Computed properties of Zr3Se2Te4 (P-3m1)

The starting structure is that of ZrTe2 (P-3m1), with 1/3 of the Te replaced by Se in one ordered arrangement.

Structure relaxed by r2SCAN+D3(BJ) in our DFT code. Relaxed separately: the hybrid HSE06+D3(BJ) (our DFT code) and rVV10 (our DFT code).

Computing times, on virtual CPUs of a shared AMD EPYC server
Method | k-points | One run
r2SCAN+D3(BJ) (our DFT code) | 9×9×2 | 60 s on 1 CPU
r2SCAN+D3(BJ) (GPAW) | 9×9×2 | not given
rVV10 (our DFT code) | 9×9×2 | 37 s on 1 CPU
r2SCAN+rVV10 (our DFT code) | 9×9×2 | 32 s on 1 CPU
HSE06+D3(BJ) (our DFT code) | 9×9×2 | 29 s on 8 CPUs
One run is the wall time to compute the 9-atom cell from scratch, at fixed geometry with those k-points, plus any analysis of its bands, orbitals and charges, which differs between methods.

HSE06+D3(BJ) (our DFT code): In tests on layered crystals, this functional made a layer's own lattice about 1% too small, and put the layers about 3% too close. HSE06+D3(BJ) tends to make a metal's bands too wide and its moments too large, so a GGA is often nearer to measurement. The density of states is a broadened average over interpolated bands, and can be 20% or more from the value at the Fermi level itself.

{"space_group": "P-3m1 (No. 164)", "abc_angstrom": [3.908, 3.908, 19.716], "angles": [90, 90, 120], "sites": [["Se", "2d", 0.3333, 0.6667, 0.0768], ["Zr", "1a", 0, 0, 0], ["Zr", "2c", 0, 0, 0.3275], ["Te", "2d", 0.6667, 0.3333, 0.236], ["Te", "2d", 0.3333, 0.6667, 0.419]]}

At 0 K, rVV10 finds no imaginary vibration at the zone centre.

Property | Method and value
Formation energy (eV/atom) | r2SCAN+D3(BJ) gives −1.222, HSE06+D3(BJ) gives −1.207, rVV10 gives −0.989
Volume per atom (Å³) | r2SCAN+D3(BJ) gives 28.97, HSE06+D3(BJ) gives 26.37, rVV10 gives 29.46
Bulk modulus (GPa) | HSE06+D3(BJ) gives 38, rVV10 gives 31
Density of states at E_F (states/eV per atom) | r2SCAN+D3(BJ) gives 0.24, HSE06+D3(BJ) gives 0.21, rVV10 gives 0.31
Shear modulus (GPa) | HSE06+D3(BJ) gives 30, rVV10 gives 20
Highest phonon at Γ (cm⁻¹) | HSE06+D3(BJ) gives 262, rVV10 gives 226

It has no band gap in r2SCAN+D3(BJ), and the states at the Fermi level are mainly Zr d and Te p. It has none in HSE06+D3(BJ) either.